Relaxed structures: Sr2AlTaO6

In Sr2AlTaO6, every Sr atom was replaced by Ca, Ba or Pb. Each began in the structure of Sr2AlTaO6, and the atoms and the lattice relaxed within its symmetry.

Ca2AlTaO6 (P4/mmm), unstable to distortion according to a learned potential, relaxed in PBE (VASP):
{"group": "P4/mmm", "cell": {"a": 3.908, "c": 7.776}, "sites": [["Al", "1d", 0.5, 0.5, 0.5], ["Ca", "2g", 0, 0, 0.2957], ["O", "2e", 0, 0.5, 0.5], ["O", "2f", 0, 0.5, 0], ["O", "2h", 0.5, 0.5, 0.254], ["Ta", "1c", 0.5, 0.5, 0]]}

Ca2AlTaO6 (P4/mmm), unstable to distortion according to a learned potential, relaxed in r2SCAN (VASP):
{"group": "P4/mmm", "cell": {"a": 3.876, "c": 7.702}, "sites": [["Al", "1d", 0.5, 0.5, 0.5], ["Ca", "2g", 0, 0, 0.2947], ["O", "2e", 0, 0.5, 0.5], ["O", "2f", 0, 0.5, 0], ["O", "2h", 0.5, 0.5, 0.2544], ["Ta", "1c", 0.5, 0.5, 0]]}

Pb2AlTaO6 (P4/mmm), relaxed in PBE (VASP):
{"group": "P4/mmm", "cell": {"a": 3.986, "c": 7.907}, "sites": [["Al", "1d", 0.5, 0.5, 0.5], ["O", "2e", 0, 0.5, 0.5], ["O", "2f", 0, 0.5, 0], ["O", "2h", 0.5, 0.5, 0.2532], ["Pb", "2g", 0, 0, 0.284], ["Ta", "1c", 0.5, 0.5, 0]]}

Pb2AlTaO6 (P4/mmm), relaxed in r2SCAN (VASP):
{"group": "P4/mmm", "cell": {"a": 3.942, "c": 7.814}, "sites": [["Al", "1d", 0.5, 0.5, 0.5], ["O", "2e", 0, 0.5, 0.5], ["O", "2f", 0, 0.5, 0], ["O", "2h", 0.5, 0.5, 0.2544], ["Pb", "2g", 0, 0, 0.2848], ["Ta", "1c", 0.5, 0.5, 0]]}

Ba2AlTaO6 (P4/mmm), held on the lattice of Sr2AlTaO6, relaxed in PBE (VASP):
{"group": "P4/mmm", "cell": {"a": 3.962, "c": 7.891}, "sites": [["Al", "1d", 0.5, 0.5, 0.5], ["Ba", "2g", 0, 0, 0.2744], ["O", "2e", 0, 0.5, 0.5], ["O", "2f", 0, 0.5, 0], ["O", "2h", 0.5, 0.5, 0.2494], ["Ta", "1c", 0.5, 0.5, 0]]}

Ba2AlTaO6 (P4/mmm), held on the lattice of Sr2AlTaO6, relaxed in r2SCAN (VASP):
{"group": "P4/mmm", "cell": {"a": 3.932, "c": 7.813}, "sites": [["Al", "1d", 0.5, 0.5, 0.5], ["Ba", "2g", 0, 0, 0.2738], ["O", "2e", 0, 0.5, 0.5], ["O", "2f", 0, 0.5, 0], ["O", "2h", 0.5, 0.5, 0.2502], ["Ta", "1c", 0.5, 0.5, 0]]}
